Computed properties of K4PCl (R-3m)

The starting structure is that of K2Se (Fm-3m), with Se replaced by equal parts of P and Cl in one ordered arrangement.

Method
The geometry is from PBEsol (our DFT code, 420 eV cutoff) under symmetry constraints. Values from the machine-learned potential PET-OMAD-S and r2SCAN (our DFT code) follow a separate relaxation.

Computing times, on virtual CPUs of a shared Intel Xeon (Granite Rapids) server
Method | k-points | One run
PBEsol (our DFT code) | 7×7×7 | 46 s on 1 CPU
r2SCAN (our DFT code) | 7×7×7 | 31 s on 1 CPU
PET-OMAD-S | n/a | under 1 s on 1 CPU
One run is the wall time to compute the 6-atom cell from scratch, at fixed geometry with those k-points, plus any analysis of its bands, orbitals and charges, which differs between methods.

The density of states is a broadened average over interpolated bands, and can be 20% or more from the value at the Fermi level itself. The orbitals' densities at the program's own Fermi level add up to more than the PBEsol density of states. Two such values in three are over 10% too low, and some by half. The formation energy's elemental references include orthorhombic P.

Structure
The crystal is trigonal, R-3m (No. 166, hexagonal axes), with a = 5.524 Å, c = 25.402 Å. Its sites are P 3b (0, 0, 1/2); Cl 3a (0, 0, 0); K 6c (0, 0, 0.3808), 6c (0, 0, 0.1371).

Properties
Property | PBEsol | PET-OMAD-S | r2SCAN
Band gap (eV) | 0.00 | n/a | 0.13
Formation energy (eV/atom) | −0.756 | −0.748 | −0.906
Volume per atom (Å³) | 37.29 | 37.45 | 37.99
Bulk modulus (GPa) | 11 | 10 | n/a
Density of states at E_F (states/eV per atom) | 0.12 | n/a | n/a
Shear modulus (GPa) | 6 | 5 | n/a
Highest phonon at Γ (cm⁻¹) | 221 | 216 | 225

It has no band gap in PBEsol, and the states at the Fermi level are mainly P p. Local-orbital LDA in the program SIESTA disagrees on the volume per atom, giving 32.93 Å³.

Stability
At 0 K, PBEsol finds no imaginary vibration at the zone centre, though PET-OMAD-S finds it unstable, with imaginary vibration in a supercell of 24 atoms (down to 67i cm⁻¹).